Crystal record: NbSe2F (P212121)

This crystal was modelled from NbO2F (Amm2) by replacing O by Se, then relaxing it anew from a structure of space group P212121.

Method
PBEsol: plane-wave DFT (VASP), gave the structure
SevenNet-l3i5: machine-learned potential, relaxed for itself
r2SCAN: meta-GGA DFT (VASP), at the PBEsol geometry

Computing times, on virtual CPUs of a shared server
Method | k-points | One run
PBEsol (VASP) | 5×4×3 | 3.5 min on 4 CPUs
r2SCAN (VASP) | 5×4×3 | 4.7 min on 6 CPUs
SevenNet-l3i5 | n/a | under 1 s on 1 CPU
One run is the wall time to compute the 16-atom cell from scratch, at fixed geometry with those k-points, plus any analysis of its bands, orbitals and charges, which differs between methods.

An atom moved by 1.0 Å as the cell relaxed, so its bonds may not be those that it was built with. The cell's proportions changed by 28% as it relaxed.

Structure
The crystal is orthorhombic (P212121). Its primitive cell in POSCAR format:
NbSe2F
1.0
6.7513 0 0
0 5.4996 0
0 0 10.2968
Se F Nb
8 4 4
Direct
0.1797 0.88 0.3079
0.0076 0.7382 0.9417
0.4924 0.2618 0.4417
0.3203 0.12 0.8079
0.6797 0.62 0.6921
0.5076 0.7618 0.0583
0.9924 0.2382 0.5583
0.8203 0.38 0.1921
0.2101 0.7091 0.6132
0.2899 0.2909 0.1132
0.7101 0.7909 0.3868
0.7899 0.2091 0.8868
0.1369 0.5725 0.1318
0.3631 0.4275 0.6318
0.6369 0.9275 0.8682
0.8631 0.0725 0.3682

Stability
At 0 K, SevenNet-l3i5 finds no imaginary vibration in a supercell of 64 atoms.

Properties
Method | Band gap (eV) | Formation energy (eV/atom) | Volume per atom (Å³) | Bulk modulus (GPa)
PBEsol | 0.53 | −1.141 | 23.89 | n/a
SevenNet-l3i5 | n/a | −1.197 | 27.50 | 9
r2SCAN | 0.66 | n/a | n/a | n/a

In PBEsol the gap is direct; the valence edge is mainly Se p and Nb d; the conduction edge is mainly Nb d. Local-orbital LDA in the program SIESTA has no result, as its relaxation didn't settle in 14 steps.